Computed properties of Zr5Te2Se2 (C2/m)

The starting structure is that of Nb5Te4 (I4/m), with Nb replaced by Zr and half of the Te replaced by Se in one ordered arrangement.

We optimised the atoms and lattice with plane-wave LDA in VASP, keeping the symmetry. For comparison we relaxed it with the machine-learned potential MACE-MPA-0.

Computing times, on virtual CPUs of a shared server
Method | k-points | One run
LDA (VASP) | 9×9×9 | 2.6 min on 16 CPUs
r2SCAN (VASP) | 9×9×9 | 7 min on 16 CPUs
MACE-MPA-0 | n/a | under 1 s on 1 CPU
One run is the wall time to compute the 9-atom cell from scratch, at fixed geometry with those k-points, plus any analysis of its bands, orbitals and charges, which differs between methods.

The density of states is a broadened average over interpolated bands, and can be 20% or more from the value at the Fermi level itself. The k-mesh alone can make changes of about 3% in the density of states, so its trend here is hardly resolved.

Monoclinic, C2/m (No. 12), with a = 14.681 Å, b = 3.693 Å, c = 10.092 Å, β = 132.9°
Se 4i (0.2588, 0, 0.2039)
Zr 2a (0, 0, 0), 4i (0.3651, 0, 0.0644), 4i (0.3120, 0, 0.6814)
Te 4i (0.0495, 0, 0.3499)

Property | LDA | MACE-MPA-0
Formation energy (eV/atom) | −1.099 | −1.035
Volume per atom (Å³) | 22.25 | 23.91
Bulk modulus (GPa) | n/a | 65
Density of states at E_F (states/eV per atom) | 0.60 | n/a

It has no band gap in LDA, and the states at the Fermi level are mainly Zr d.

At 0 K, MACE-MPA-0 finds no imaginary vibration in a supercell of 18 atoms.